Relaxed structures: Ba2BiSbO4Cl2

One point defect at a time was put into Ba2BiSbO4Cl2: O vacancy; Cl vacancy (21-fold site); Ba vacancy (site 1 of 2). The perfect cell has 30 atoms. Its lattice was held, and the atoms relaxed.

Ba2BiSbO4Cl2 (Amm2), relaxed in PBE:
{"group": "Amm2", "cell": {"a": 5.686, "b": 5.933, "c": 13.253}, "sites": [["Ba", "2a", 0, 0, 0.3824], ["Ba", "2b", 0.5, 0, 0.6237], ["Bi", "2a", 0, 0, 0.0764], ["Cl", "2a", 0, 0, 0.7385], ["Cl", "2b", 0.5, 0, 0.2482], ["O", "8f", 0.2565, 0.2233, 0.9995], ["Sb", "2b", 0.5, 0, 0.9329]]}

A neutral O vacancy in Ba2BiSbO4Cl2 (Amm2), 30-atom cell, relaxed in PBE:
29
Lattice="-5.9333 0 5.6858 2.9667 -6.6266 5.6858 2.9667 6.6266 5.6858" pbc="T T T"
Bi 0.108 -0.94 1.569
O -1.467 -0.01 2.894
Cl 0.003 -3.235 4.243
Sb 0.01 0.811 4.182
O 1.371 -0.072 5.586
O -1.281 0.017 5.636
O -4.532 0.072 5.667
Ba -2.872 1.623 7.014
Ba -0.01 -5.081 7.108
Cl 2.983 -3.185 7.141
Cl -2.987 -3.131 7.127
Bi 0.007 -1.027 7.089
Ba 2.94 1.581 7.079
Cl -0.112 3.4 7.091
O 1.297 0.02 8.546
O -1.375 -0.026 8.556
Cl 0.004 -3.255 9.936
Sb -0.039 0.878 9.939
Cl -2.99 3.275 9.87
Ba -0.038 4.97 9.949
Ba -2.912 -1.726 10.004
Ba 3.005 -1.603 9.99
O -1.351 0 11.332
O 1.302 0.018 11.331
O 4.679 0.027 11.377
Bi -0.023 -0.991 12.82
O -1.339 0.048 14.266
O 1.309 0.001 14.269
Sb 0.018 0.906 15.682

A neutral Cl vacancy (21-fold site) in Ba2BiSbO4Cl2 (Amm2), 30-atom cell, spin-polarized, relaxed in PBE:
29
Lattice="-5.9333 0 5.6858 2.9667 -6.6266 5.6858 2.9667 6.6266 5.6858" pbc="T T T"
Bi 0.001 -1.031 1.405
O -1.31 0.018 2.877
O 1.347 0.001 2.874
Sb 0.043 0.906 4.249
Cl 0.004 -3.288 4.272
O -4.603 -0.01 5.637
O -1.306 0.027 5.643
O 1.339 0.013 5.65
Ba 0 -5.073 7.107
Cl -2.988 -3.164 7.093
Cl 2.988 -3.164 7.122
Bi 0 -1.001 7.107
Ba -2.966 1.537 7.07
Ba 2.966 1.537 7.145
Cl 0 3.475 7.107
O -1.339 0.013 8.565
O 1.306 0.027 8.572
Cl -0.004 -3.288 9.943
Ba 0.046 5.008 9.944
Ba -2.967 -1.644 9.95
Ba 2.921 -1.619 9.956
Sb -0.043 0.906 9.966
O -1.347 0.001 11.34
O 1.31 0.018 11.338
O 4.606 -0.004 11.328
Bi -0.001 -1.031 12.81
O -1.33 -0.01 14.264
O 1.327 -0.004 14.258
Sb 0 0.881 15.636
